Tetragonal ThRhAs from first principles

This crystal was built from ThRhSb (F-43m) by replacing Sb by As, then rearranging the As and Th atoms into a pattern of space group P-42m.

How was it computed?
VASP relaxed the cell in r2SCAN, with PBE PAW potentials (As, Rh_pv, Th), a 450 eV cutoff, Gaussian smearing of 0.1 eV. A copy was also relaxed with PBEsol (VASP) and the machine-learned potential SevenNet-l3i5.

Computing times, on virtual CPUs of a shared AMD EPYC server
Method | k-points | One run
r2SCAN (VASP) | 5×5×5 | 4.5 min on 8 CPUs
PBEsol (VASP) | 5×5×5 | 3.3 min on 2 CPUs
HSE06 (VASP) | 3×3×3 | 15 min on 16 CPUs
SevenNet-l3i5 | n/a | under 1 s on 1 CPU
One run is the wall time to compute the 12-atom cell from scratch, at fixed geometry with those k-points, plus any analysis of its bands, orbitals and charges, which differs between methods.

A machine-learned potential finds that this structure, once disturbed, distorts and gains at least 270 meV per atom. Optical values are for the mean permittivity over polarisations, from direct transitions, broadened by 0.1 eV or more, and lack excitons, local fields and phonons. They have a k-mesh of their own (8×8×8), which can leave them a few per cent off. Free electrons have Gaussian fillings of 0.2 eV here, and an assumed damping of 0.1 eV. In tests on known metals, the reflectance of orange or red light was typically 5 points off, but up to 30 in coloured ones such as copper and gold.

Where are the atoms?
The crystal is tetragonal (P-42m). Its primitive cell in POSCAR format:
ThRhAs
1.0
0 6.7495 0
0 0 6.7495
6.1334 0 0
Rh As Th
4 4 4
Direct
0.777 0.777 0.775
0.777 0.223 0.225
0.223 0.777 0.225
0.223 0.223 0.775
0.5 0.5 0.5
0.5 0 0
0 0.5 0
0 0 0
0 0 0.5
0 0.5 0.5
0.5 0 0.5
0.5 0.5 0

What does the calculation predict?
Property | Method and value
Formation energy (eV/atom) | r2SCAN gives −0.755, PBEsol gives −0.641, SevenNet-l3i5 gives −0.747
Volume per atom (Å³) | r2SCAN gives 23.28, PBEsol gives 22.50, SevenNet-l3i5 gives 23.44
Reflectance at 589 nm (%) | r2SCAN gives 46.6, PBEsol gives 50.2
Refractive index at 589 nm | r2SCAN gives 3.80, PBEsol gives 3.95

It has no band gap in r2SCAN. The hybrid M06-HF in the program VASP has no result, as it ends with partly filled bands, in which exact exchange at long range can trap a run.

What is known of its stability?
At 0 K, SevenNet-l3i5 finds it unstable, with imaginary vibration at the zone centre (down to 67i cm⁻¹). In r2SCAN another ordering, of space group F-43m, lies 439 meV/atom lower.